Hexagonal ScCu2Sn3 from first principles

This crystal was built from ScCu2Al3 (P6/mmm) by replacing Al by Sn.

We optimised the atoms and lattice with plane-wave r2SCAN in our DFT code, keeping the symmetry. For comparison we relaxed it with the hybrid HSE06 (our DFT code), PBEsol (our DFT code) and the machine-learned potential PET-OMat-S.

Computing times, on virtual CPUs of a shared AMD EPYC server
Method | k-points | One run
r2SCAN (our DFT code) | 8×8×9 | 72 s on 1 CPU
r2SCAN (VASP) | 8×8×9 | not given
PBEsol (our DFT code) | 8×8×9 | 29 s on 1 CPU
r2SCAN+SOC (our DFT code) | 8×8×9 | 46 s on 2 CPUs
MS-B86bl (VASP) | 8×8×9 | not given
HSE06 (our DFT code) | 7×7×7 | 38 s on 6 CPUs
PET-OMat-S | n/a | under 1 s on 1 CPU
One run is the wall time to compute the 6-atom cell from scratch, at fixed geometry with those k-points, plus any analysis of its bands, orbitals and charges, which differs between methods.

A machine-learned potential finds that this structure, once disturbed, distorts and gains at least 220 meV per atom. HSE06 tends to make a metal's bands too wide and its moments too large, so a GGA is often nearer to measurement. The density of states is a broadened average over interpolated bands, and can be 20% or more from the value at the Fermi level itself.

Property | Method and value
Formation energy (eV/atom) | r2SCAN gives 0.184, HSE06 gives 0.131, PBEsol gives 0.103, PET-OMat-S gives 0.104
Volume per atom (Å³) | r2SCAN gives 21.62, HSE06 gives 22.00, PBEsol gives 21.28, PET-OMat-S gives 22.07
Density of states at E_F (states/eV per atom) | r2SCAN gives 0.62, HSE06 gives 0.44, PBEsol gives 0.66
Highest phonon at Γ (cm⁻¹) | r2SCAN gives 207, HSE06 gives 203, PBEsol gives 212, PET-OMat-S gives 206

It has no band gap in r2SCAN. It has none in HSE06 either.

At 0 K, r2SCAN finds it unstable, with imaginary vibration at the zone centre (down to 88i cm⁻¹). In r2SCAN it is unstable against its elements.

The crystal is hexagonal (P6/mmm). Its primitive cell in JSON:
{"lattice_angstrom": [[6.0621, 0.0, 0.0], [-3.031, 5.2499, 0.0], [0.0, 0.0, 4.0768]], "species": ["Sn", "Sn", "Sn", "Sc", "Cu", "Cu"], "fractional": [[0.5, 0.0, 0.5], [0.5, 0.5, 0.5], [0.0, 0.5, 0.5], [0.0, 0.0, 0.0], [0.3333, 0.6667, 0.0], [0.6667, 0.3333, 0.0]]}